Relaxed structures: PbGeS2

A uniaxial stress strained PbGeS2 along [100]. Positive strain is tensile. Indices refer to the conventional cell of the ordered crystal (Pmc21). The atoms and the rest of the lattice relaxed, so that the only stress is the imposed one.

PbGeS2 (Pmc21), relaxed in rev-vdW-DF2 (VASP):
{"group": "Pmc2_1", "cell": {"a": 3.924, "b": 4.275, "c": 11.121}, "sites": [["Ge", "2a", 0, 0.116, 0.8699], ["Pb", "2b", 0.5, 0.356, 0.1058], ["S", "2a", 0, 0.1936, 0.6598], ["S", "2b", 0.5, 0.2487, 0.3645]]}

PbGeS2 (Pmc21), -0.5% uniaxial strain along [100], relaxed in rev-vdW-DF2 (VASP):
{"group": "Pmc2_1", "cell": {"a": 3.904, "b": 4.291, "c": 11.126}, "sites": [["Ge", "2a", 0, 0.1147, 0.87], ["Pb", "2b", 0.5, 0.358, 0.1056], ["S", "2a", 0, 0.1926, 0.66], ["S", "2b", 0.5, 0.2496, 0.3644]]}

PbGeS2 (Pmc21), -1% uniaxial strain along [100], relaxed in rev-vdW-DF2 (VASP):
{"group": "Pmc2_1", "cell": {"a": 3.884, "b": 4.307, "c": 11.131}, "sites": [["Ge", "2a", 0, 0.1135, 0.8702], ["Pb", "2b", 0.5, 0.36, 0.1054], ["S", "2a", 0, 0.1916, 0.6601], ["S", "2b", 0.5, 0.2503, 0.3643]]}

PbGeS2 (Pmc21), -1.5% uniaxial strain along [100], relaxed in rev-vdW-DF2 (VASP):
{"group": "Pmc2_1", "cell": {"a": 3.865, "b": 4.322, "c": 11.137}, "sites": [["Ge", "2a", 0, 0.1121, 0.8703], ["Pb", "2b", 0.5, 0.362, 0.1052], ["S", "2a", 0, 0.1904, 0.6603], ["S", "2b", 0.5, 0.2511, 0.3642]]}

PbGeS2 (Pmc21), -1.5% uniaxial strain along [100], other dimensions held, relaxed in rev-vdW-DF2 (VASP):
{"group": "Pmc2_1", "cell": {"a": 3.865, "b": 4.275, "c": 11.122}, "sites": [["Ge", "2a", 0, 0.1148, 0.8704], ["Pb", "2b", 0.5, 0.3548, 0.1045], ["S", "2a", 0, 0.1926, 0.6605], ["S", "2b", 0.5, 0.252, 0.3646]]}
